Relaxed structures: TaPd2Zn

The outermost plane of Pd on both faces of a (110) film of TaPd2Zn was replaced by Co, Rh or Pt. The film has 16 atoms in its cell. They relaxed, at the in-plane lattice that an earlier step gave it.

A (110) film of TaPd2Zn, about 8 Å thick, relaxed in PBEsol:
16
Lattice="7.4373 0 0 0 3.9805 0 0 0 18.9707" pbc="T T F"
Zn 3.719 1.99 6.385
Pd 1.926 0 6.523
Pd 5.512 0 6.523
Ta 0 1.99 6.662
Zn 3.719 0 8.434
Ta 0 0 8.528
Pd 2.004 1.99 8.475
Pd 5.434 1.99 8.475
Ta 0 1.99 10.443
Pd 2.004 0 10.496
Pd 5.434 0 10.496
Zn 3.719 1.99 10.537
Ta 0 0 12.309
Pd 1.926 1.99 12.448
Pd 5.512 1.99 12.448
Zn 3.719 0 12.586

A (110) film of TaPd2Zn, about 8 Å thick, with Co for the outermost Pd, spin-polarized, relaxed in PBEsol:
16
Lattice="7.4373 0 0 0 3.9805 0 0 0 19.2004" pbc="T T F"
Zn 3.719 1.99 6.621
Ta 0 1.99 6.675
Co 1.649 0 6.813
Co 5.788 0 6.813
Zn 3.719 0 8.46
Ta 0 0 8.607
Pd 2 1.99 8.602
Pd 5.437 1.99 8.602
Pd 2 0 10.598
Pd 5.437 0 10.598
Ta 0 1.99 10.593
Zn 3.719 1.99 10.74
Co 1.649 1.99 12.388
Co 5.788 1.99 12.388
Ta 0 0 12.525
Zn 3.719 0 12.579

A (110) film of TaPd2Zn, about 8 Å thick, with Rh for the outermost Pd, relaxed in PBEsol:
16
Lattice="7.4373 0 0 0 3.9805 0 0 0 19.2004" pbc="T T F"
Zn 3.719 1.99 6.539
Rh 1.749 0 6.652
Rh 5.689 0 6.652
Ta 0 1.99 6.699
Zn 3.719 0 8.469
Ta 0 0 8.633
Pd 2.001 1.99 8.607
Pd 5.436 1.99 8.607
Pd 2.001 0 10.594
Pd 5.436 0 10.594
Ta 0 1.99 10.567
Zn 3.719 1.99 10.732
Ta 0 0 12.502
Rh 1.749 1.99 12.548
Rh 5.689 1.99 12.548
Zn 3.719 0 12.662

A (110) film of TaPd2Zn, about 8 Å thick, with Pt for the outermost Pd, relaxed in PBEsol:
16
Lattice="7.4373 0 0 0 3.9805 0 0 0 19.2004" pbc="T T F"
Zn 3.719 1.99 6.444
Pt 1.853 0 6.644
Pt 5.585 0 6.644
Ta 0 1.99 6.637
Zn 3.719 0 8.53
Ta 0 0 8.61
Pd 1.991 1.99 8.613
Pd 5.447 1.99 8.613
Pd 1.991 0 10.587
Pd 5.447 0 10.587
Ta 0 1.99 10.59
Zn 3.719 1.99 10.67
Ta 0 0 12.563
Pt 1.853 1.99 12.556
Pt 5.585 1.99 12.556
Zn 3.719 0 12.756
